Relaxed structures: Nb2RuIrO8

A uniaxial stress strained Nb2RuIrO8 along [010]. Positive strain is tensile. Indices refer to the conventional cell of the ordered crystal (Cmmm). The atoms and the rest of the lattice relaxed, so that the only stress is the imposed one.

Nb2RuIrO8 (Cmmm), -3% uniaxial strain along [010], spin-polarized, relaxed in PBE (VASP):
{"group": "Cmmm", "cell": {"a": 6.473, "b": 6.566, "c": 6.349}, "sites": [["Ir", "2b", 0, 0.5, 0], ["Nb", "4k", 0, 0, 0.2513], ["O", "4g", 0.1916, 0, 0], ["O", "4h", 0.1931, 0, 0.5], ["O", "8n", 0, 0.3055, 0.2508], ["Ru", "2c", 0, 0.5, 0.5]]}

Nb2RuIrO8 (Cmmm), -1.5% uniaxial strain along [010], spin-polarized, relaxed in PBE (VASP):
{"group": "Cmmm", "cell": {"a": 6.573, "b": 6.577, "c": 6.304}, "sites": [["Ir", "2b", 0, 0.5, 0], ["Nb", "4k", 0, 0, 0.2512], ["O", "4g", 0.193, 0, 0], ["O", "4h", 0.194, 0, 0.5], ["O", "8n", 0, 0.3049, 0.2511], ["Ru", "2c", 0, 0.5, 0.5]]}

Nb2RuIrO8 (Cmmm), +1.5% uniaxial strain along [010], spin-polarized, relaxed in PBE (VASP):
{"group": "Cmmm", "cell": {"a": 6.6, "b": 6.773, "c": 6.222}, "sites": [["Ir", "2b", 0, 0.5, 0], ["Nb", "4k", 0, 0, 0.2509], ["O", "4i", 0, 0.195, 0], ["O", "4j", 0, 0.1951, 0.5], ["O", "8o", 0.1962, 0.5, 0.2517], ["Ru", "2c", 0, 0.5, 0.5]]}

Nb2RuIrO8 (Cmmm), +3% uniaxial strain along [010], spin-polarized, relaxed in PBE (VASP):
{"group": "Cmmm", "cell": {"a": 6.611, "b": 6.873, "c": 6.187}, "sites": [["Ir", "2b", 0, 0.5, 0], ["Nb", "4k", 0, 0, 0.2507], ["O", "4i", 0, 0.1954, 0], ["O", "4j", 0, 0.195, 0.5], ["O", "8o", 0.1967, 0.5, 0.252], ["Ru", "2c", 0, 0.5, 0.5]]}

Nb2RuIrO8 (Cmmm), +3% uniaxial strain along [010], other dimensions held, spin-polarized, relaxed in PBE (VASP):
{"group": "Cmmm", "cell": {"a": 6.589, "b": 6.873, "c": 6.262}, "sites": [["Ir", "2b", 0, 0.5, 0], ["Nb", "4k", 0, 0, 0.2508], ["O", "4i", 0, 0.1941, 0], ["O", "4j", 0, 0.1936, 0.5], ["O", "8o", 0.1955, 0.5, 0.2517], ["Ru", "2c", 0, 0.5, 0.5]]}
